Relaxed structures: Si4C3Ge

In Si4C3Ge, every Si atom was replaced by Sn or Pb. Each began in the structure of Si4C3Ge, and the atoms and the lattice relaxed within its symmetry.

Sn4C3Ge (P-4m2), relaxed in r2SCAN (VASP):
{"group": "P-4m2", "cell": {"a": 3.752, "c": 10.679}, "sites": [["C", "1b", 0.5, 0.5, 0], ["C", "2e", 0, 0, 0.2252], ["Ge", "1c", 0.5, 0.5, 0.5], ["Sn", "2g", 0, 0.5, 0.1127], ["Sn", "2g", 0, 0.5, 0.6594]]}

Pb4C3Ge (P-4m2), relaxed in r2SCAN (VASP):
{"group": "P-4m2", "cell": {"a": 3.879, "c": 11.601}, "sites": [["C", "1b", 0.5, 0.5, 0], ["C", "2e", 0, 0, 0.225], ["Ge", "1c", 0.5, 0.5, 0.5], ["Pb", "2g", 0, 0.5, 0.1113], ["Pb", "2g", 0, 0.5, 0.6629]]}

Pb4C3Ge (P-4m2), relaxed in PBE+D3(BJ) (CP2K):
{"group": "P-4m2", "cell": {"a": 3.891, "c": 11.721}, "sites": [["C", "1b", 0.5, 0.5, 0], ["C", "2e", 0, 0, 0.2244], ["Ge", "1c", 0.5, 0.5, 0.5], ["Pb", "2g", 0, 0.5, 0.1111], ["Pb", "2g", 0, 0.5, 0.6634]]}
